Relaxed structures: VCo3

In VCo3, every Co atom was replaced by Mn, Fe or Ru. Each began in the structure of VCo3, and the atoms and the lattice relaxed within its symmetry.

VCo3 (Pm-3m), relaxed in MS-B86bl (VASP):
{"group": "Pm-3m", "cell": {"a": 3.479}, "sites": [["Co", "3c", 0, 0.5, 0.5], ["V", "1a", 0, 0, 0]]}

VMn3 (Pm-3m), unstable to distortion according to a learned potential, relaxed in PBEsol (VASP):
{"group": "Pm-3m", "cell": {"a": 3.531}, "sites": [["Mn", "3c", 0, 0.5, 0.5], ["V", "1a", 0, 0, 0]]}

VMn3 (Pm-3m), unstable to distortion according to a learned potential, relaxed in MS-B86bl (VASP):
{"group": "Pm-3m", "cell": {"a": 3.55}, "sites": [["Mn", "3c", 0, 0.5, 0.5], ["V", "1a", 0, 0, 0]]}

VFe3 (Pm-3m), spin-polarized, relaxed in MS-B86bl (VASP) (doubtful):
{"group": "Pm-3m", "cell": {"a": 3.61}, "sites": [["Fe", "3c", 0, 0.5, 0.5], ["V", "1a", 0, 0, 0]]}

VRu3 (Pm-3m), relaxed in MS-B86bl (VASP):
{"group": "Pm-3m", "cell": {"a": 3.775}, "sites": [["Ru", "3c", 0, 0.5, 0.5], ["V", "1a", 0, 0, 0]]}

VRu3 (Pm-3m), held on the lattice of VCo3, relaxed in r2SCAN (VASP):
{"group": "Pm-3m", "cell": {"a": 3.477}, "sites": [["Ru", "3c", 0, 0.5, 0.5], ["V", "1a", 0, 0, 0]]}

VRu3 (Pm-3m), held on the lattice of VCo3, relaxed in PBEsol (VASP):
{"group": "Pm-3m", "cell": {"a": 3.463}, "sites": [["Ru", "3c", 0, 0.5, 0.5], ["V", "1a", 0, 0, 0]]}

VRu3 (Pm-3m), held on the lattice of VCo3, relaxed in MS-B86bl (VASP):
{"group": "Pm-3m", "cell": {"a": 3.479}, "sites": [["Ru", "3c", 0, 0.5, 0.5], ["V", "1a", 0, 0, 0]]}
